Relaxed structures: BaSrGa4Te8

A uniaxial stress strained BaSrGa4Te8 along [001]. Positive strain is tensile. Indices refer to the conventional cell of the ordered crystal (C2). On the tetragonal axes of the simpler crystal in which Sr and Ba aren't told apart, [001] is of the type <101>. The atoms and the rest of the lattice relaxed, so that the only stress is the imposed one.

BaSrGa4Te8 (C2), -0.75% uniaxial strain along [001], relaxed in PBEsol (Quantum ESPRESSO):
{"group": "C2", "cell": {"a": 10.627, "b": 8.31, "c": 10.542, "beta": 102.47}, "sites": [["Ba", "2a", 0, 0.0005, 0], ["Ga", "2a", 0, 0.501, 0], ["Ga", "2b", 0, 0, 0.5], ["Ga", "4c", 0.2498, 0.9996, 0.7473], ["Sr", "2b", 0, 0.5008, 0.5], ["Te", "4c", 0.0352, 0.3291, 0.2165], ["Te", "4c", 0.0397, 0.8187, 0.7106], ["Te", "4c", 0.2119, 0.1766, 0.534], ["Te", "4c", 0.213, 0.6749, 0.0385]]}

BaSrGa4Te8 (C2), +0.75% uniaxial strain along [001], relaxed in PBEsol (Quantum ESPRESSO):
{"group": "C2", "cell": {"a": 10.624, "b": 8.261, "c": 10.701, "beta": 102.93}, "sites": [["Ba", "2a", 0, 0.0004, 0], ["Ga", "2a", 0, 0.4992, 0], ["Ga", "2b", 0, 0.9989, 0.5], ["Ga", "4c", 0.2498, 0.0001, 0.7471], ["Sr", "2b", 0, 0.5009, 0.5], ["Te", "4c", 0.0348, 0.329, 0.2155], ["Te", "4c", 0.0391, 0.8192, 0.7096], ["Te", "4c", 0.2122, 0.1773, 0.5359], ["Te", "4c", 0.2134, 0.6747, 0.0406]]}

BaSrGa4Te8 (C2), +1.5% uniaxial strain along [001], relaxed in PBEsol (Quantum ESPRESSO):
{"group": "C2", "cell": {"a": 10.623, "b": 8.239, "c": 10.781, "beta": 103.16}, "sites": [["Ba", "2a", 0, 0.0003, 0], ["Ga", "2a", 0, 0.4984, 0], ["Ga", "2b", 0, 0.9985, 0.5], ["Ga", "4c", 0.2498, 0.0003, 0.7471], ["Sr", "2b", 0, 0.501, 0.5], ["Te", "4c", 0.0345, 0.329, 0.215], ["Te", "4c", 0.0387, 0.8194, 0.709], ["Te", "4c", 0.2124, 0.1776, 0.5369], ["Te", "4c", 0.2136, 0.6746, 0.0416]]}

BaSrGa4Te8 (C2), +1.5% uniaxial strain along [001], other dimensions held, relaxed in PBEsol (Quantum ESPRESSO):
{"group": "C2", "cell": {"a": 10.633, "b": 8.287, "c": 10.781, "beta": 102.89}, "sites": [["Ba", "2a", 0, 0.0002, 0], ["Ga", "2a", 0, 0.4986, 0], ["Ga", "2b", 0, 0.9985, 0.5], ["Ga", "4c", 0.2499, 0.0003, 0.747], ["Sr", "2b", 0, 0.501, 0.5], ["Te", "4c", 0.0346, 0.3298, 0.2147], ["Te", "4c", 0.0389, 0.8202, 0.7088], ["Te", "4c", 0.2121, 0.1766, 0.5368], ["Te", "4c", 0.2133, 0.674, 0.0417]]}
